Crystal record: TiCu3 (P4/mmm)

This crystal was modelled from TaCu3 (P4/mmm) by replacing Ta by Ti.

We optimised the atoms and lattice with plane-wave PBEsol in our DFT code, keeping the symmetry. For comparison we relaxed it with the machine-learned potential PET-OMAD-S.

Computing times, on virtual CPUs of a shared AMD EPYC server
Method | k-points | One run
PBEsol (our DFT code) | 14×14×5 | 20 s on 1 CPU
r2SCAN (our DFT code) | 14×14×5 | 31 s on 1 CPU
HSE06 (our DFT code) | 11×11×4 | 52 s on 2 CPUs
N12-SX (VASP) | 12×12×4 | not given
PET-OMAD-S | n/a | under 1 s on 1 CPU
One run is the wall time to compute the 4-atom cell from scratch, at fixed geometry with those k-points, plus any analysis of its bands, orbitals and charges, which differs between methods. N12-SX (VASP) takes its exact exchange from every second k-point along each axis.

The plasma energy is the unscreened one, from the bands' slopes on the Fermi surface, which was sampled on a fine grid of its own, and not on the k-mesh. It is not the plasmon's energy, which is shifted by transitions between bands. Among metals that have been measured, Drude fits to optical data mostly come within 10% of such values for simple and noble metals. They are up to about 40% lower for transition metals and their compounds, and lower still for strongly correlated ones. The mean over directions is a root mean square. The resistivity is only the part that phonons cause in a perfect, ordered crystal, by the Boltzmann equation with harmonic phonons and no thermal expansion. In tests, half of 74 compounds measured 1.1 to 2 times r2SCAN's value, or 1.2 to 2.1 times PBEsol's, in part from their defects. A quarter measured more, carbides often several times as much, and a few about a third less than was computed. The mean over directions is the inverse of the mean conductivity, and is near a polycrystal's value.

The crystal is tetragonal (P4/mmm). Its primitive cell in JSON:
{"lattice_angstrom": [[2.6139, 0.0, 0.0], [0.0, 2.6139, 0.0], [0.0, 0.0, 7.2883]], "species": ["Cu", "Cu", "Cu", "Ti"], "fractional": [[0.0, 0.0, 0.5], [0.5, 0.5, 0.2685], [0.5, 0.5, 0.7315], [0.0, 0.0, 0.0]]}

At 0 K, PBEsol finds no imaginary vibration in a supercell of 200 atoms, though r2SCAN in our DFT code finds an imaginary vibration in a supercell of 200 atoms, which may only come from too few k-points.

Property | Method and value
Formation energy (eV/atom) | PBEsol gives −0.032, PET-OMAD-S gives −0.034
Volume per atom (Å³) | PBEsol gives 12.45, PET-OMAD-S gives 12.45
Resistivity from phonons at 300 K (mean over directions), in μΩ cm | PBEsol gives 16.4
Drude plasma energy (mean over directions), in eV | PBEsol gives 5.88

It has no band gap in PBEsol. It has none in HSE06 or N12-SX either. BEEF-vdW in the program VASP disagrees on the volume per atom, giving 13.40 Å³. Local-orbital PBEsol in the program SIESTA has no result, as its relaxation didn't settle in 14 steps. The force field EAM has no result, as it relaxes the crystal to another structure.